YSn2 (P6/mmm)

YSn2 was modelled from YSi2 (P6/mmm) by replacing Si by Sn.

VASP relaxed the cell in r2SCAN, with PBE PAW potentials (Y_sv, Sn_d), a 500 eV cutoff, Gaussian smearing of 0.1 eV. That geometry also served for the hybrid HSE06 (VASP). A copy was also relaxed with PBEsol (GPAW).

Computing times, on virtual CPUs of a shared Intel Xeon server
Method | k-points | One run
r2SCAN (VASP) | 10×10×9 | not given
r2SCAN (GPAW) | 10×10×9 | 68 s on 4 CPUs
PBEsol (GPAW) | 10×10×9 | 69 s on 2 CPUs
SCAN (GPAW) | 10×10×9 | 97 s on 4 CPUs
r2SCAN-L (VASP) | 10×10×9 | not given
HSE06 (VASP) | 10×10×10 | not given
RPA@r2SCAN (VASP) | n/a | not given
One run is the wall time to compute the 3-atom cell from scratch, at fixed geometry with those k-points, plus any analysis of its bands, orbitals and charges, which differs between methods. HSE06 (VASP) takes its exact exchange from every second k-point along each axis. The RPA's time for a cell covers about twenty starts of its program, on the primitive cell and several k-meshes, which count as one run.

The cell's proportions changed by 48% as it relaxed. A machine-learned potential finds that this structure, once disturbed, distorts and gains at least 83 meV per atom. The Fermi velocity is from interpolated bands, which at times puts it 10 to 20% too low. HSE06 tends to make a metal's bands too wide and its moments too large, so a GGA is often nearer to measurement. The density of states is a broadened average over interpolated bands, and can be 20% or more from the value at the Fermi level itself.

The crystal is hexagonal (P6/mmm). Its primitive cell in extended XYZ format, in Å:
3
Lattice="5.2465 0 0 -2.6232 4.5436 0 0 0 3.3824" pbc="T T T"
Sn 0 3.029 1.691
Sn 2.623 1.515 1.691
Y 0 0 0

At 0 K, the machine-learned potential SevenNet-0 finds it unstable, with imaginary vibration in a supercell of 48 atoms (down to 36i cm⁻¹). The RPA's numerical error is about 5 meV per atom in a crystal with a clear gap and 15 in one without, or at times three times that, so it doesn't resolve smaller differences. In RPA@r2SCAN (VASP), at the r2SCAN geometry, this crystal's formation energy from the elements is −0.362 eV/atom.

Property | r2SCAN | HSE06 | PBEsol
Formation energy (eV/atom) | −0.371 | n/a | −0.445
Volume per atom (Å³) | 26.88 | n/a | 25.87
Density of states at E_F (states/eV per atom) | 0.70 | 0.55 | 0.80
Highest phonon at Γ (cm⁻¹) | n/a | n/a | 118
Mean Fermi velocity (10⁵ m/s) | 6.2 | 8.1 | 5.4

It has no band gap in r2SCAN, and the states at the Fermi level are mainly Y d and Sn p. It has none in HSE06 either. BLYP in the program Quantum ESPRESSO disagrees on the formation energy, giving −0.203 eV/atom. The machine-learned potential SevenNet-0 disagrees on the highest TO phonon at Γ, giving 82 cm⁻¹.